Relaxed structures: Ba2ZnTe2F2

In Ba2ZnTe2F2, one Zn atom in 4 was replaced by Ca or Ga. All runs used one cell of 28 atoms, in which the atoms and the lattice relaxed.

Ba2ZnTe2F2 (P-4m2), relaxed in PBEsol:
{"group": "P-4m2", "cell": {"a": 4.385, "c": 9.396}, "sites": [["Ba", "2g", 0, 0.5, 0.3453], ["F", "1c", 0.5, 0.5, 0.5], ["F", "1d", 0, 0, 0.5], ["Te", "2g", 0, 0.5, 0.8379], ["Zn", "1a", 0, 0, 0]]}

Ba2ZnTe2F2 (P-4m2), relaxed in r2SCAN+SOC:
{"group": "P-4m2", "cell": {"a": 4.439, "c": 9.532}, "sites": [["Ba", "2g", 0, 0.5, 0.3463], ["F", "1c", 0.5, 0.5, 0.5], ["F", "1d", 0, 0, 0.5], ["Te", "2g", 0, 0.5, 0.8389], ["Zn", "1a", 0, 0, 0]]}

Ca substituting for Zn in Ba2ZnTe2F2 (P-4m2), 1 in 4, relaxed in r2SCAN:
{"group": "I-4m2", "cell": {"a": 8.914, "c": 19.719}, "sites": [["Ba", "8i", 0, 0.2477, 0.6772], ["Ba", "8i", 0, 0.2529, 0.1752], ["Ca", "2a", 0, 0, 0], ["F", "2c", 0, 0.5, 0.25], ["F", "2d", 0, 0.5, 0.75], ["F", "4e", 0, 0, 0.2482], ["F", "8h", 0.2457, 0.2543, 0.25], ["Te", "8i", 0, 0.2529, 0.422], ["Te", "8i", 0, 0.2648, 0.9084], ["Zn", "2b", 0, 0, 0.5], ["Zn", "4f", 0, 0.5, 0.5038]]}

Ca substituting for Zn in Ba2ZnTe2F2 (P-4m2), 1 in 4, relaxed in PBEsol:
{"group": "I-4m2", "cell": {"a": 8.796, "c": 19.5}, "sites": [["Ba", "8i", 0, 0.2474, 0.6768], ["Ba", "8i", 0, 0.253, 0.1747], ["Ca", "2a", 0, 0, 0], ["F", "2c", 0, 0.5, 0.25], ["F", "2d", 0, 0.5, 0.75], ["F", "4e", 0, 0, 0.248], ["F", "8h", 0.2457, 0.2543, 0.25], ["Te", "8i", 0, 0.2529, 0.4216], ["Te", "8i", 0, 0.2647, 0.9078], ["Zn", "2b", 0, 0, 0.5], ["Zn", "4f", 0, 0.5, 0.5036]]}

Ga substituting for Zn in Ba2ZnTe2F2 (P-4m2), 1 in 4, relaxed in r2SCAN:
{"group": "I-4m2", "cell": {"a": 8.95, "c": 19.018}, "sites": [["Ba", "8i", 0, 0.2484, 0.675], ["Ba", "8i", 0, 0.2512, 0.1729], ["F", "2c", 0, 0.5, 0.25], ["F", "2d", 0, 0.5, 0.75], ["F", "4e", 0, 0, 0.2474], ["F", "8h", 0.2483, 0.2517, 0.25], ["Ga", "2a", 0, 0, 0], ["Te", "8i", 0, 0.2499, 0.4193], ["Te", "8i", 0, 0.2586, 0.9176], ["Zn", "2b", 0, 0, 0.5], ["Zn", "4f", 0, 0.5, 0.5002]]}

Ga substituting for Zn in Ba2ZnTe2F2 (P-4m2), 1 in 4, relaxed in PBEsol:
{"group": "I-4m2", "cell": {"a": 8.843, "c": 18.735}, "sites": [["Ba", "8i", 0, 0.2485, 0.6744], ["Ba", "8i", 0, 0.2511, 0.1724], ["F", "2c", 0, 0.5, 0.25], ["F", "2d", 0, 0.5, 0.75], ["F", "4e", 0, 0, 0.2473], ["F", "8h", 0.2484, 0.2516, 0.25], ["Ga", "2a", 0, 0, 0], ["Te", "8i", 0, 0.2497, 0.4187], ["Te", "8i", 0, 0.2586, 0.9174], ["Zn", "2b", 0, 0, 0.5], ["Zn", "4f", 0, 0.5, 0.0003]]}

Ga substituting for Zn in Ba2ZnTe2F2 (P-4m2), 1 in 4, relaxed in r2SCAN+SOC:
{"group": "I-4m2", "cell": {"a": 8.95, "c": 19.017}, "sites": [["Ba", "8i", 0, 0.2484, 0.675], ["Ba", "8i", 0, 0.2512, 0.1728], ["F", "2c", 0, 0.5, 0.25], ["F", "2d", 0, 0.5, 0.75], ["F", "4e", 0, 0, 0.2473], ["F", "8h", 0.2482, 0.2518, 0.25], ["Ga", "2a", 0, 0, 0], ["Te", "8i", 0, 0.2499, 0.4193], ["Te", "8i", 0, 0.2588, 0.9174], ["Zn", "2b", 0, 0, 0.5], ["Zn", "4f", 0, 0.5, 0.5002]]}
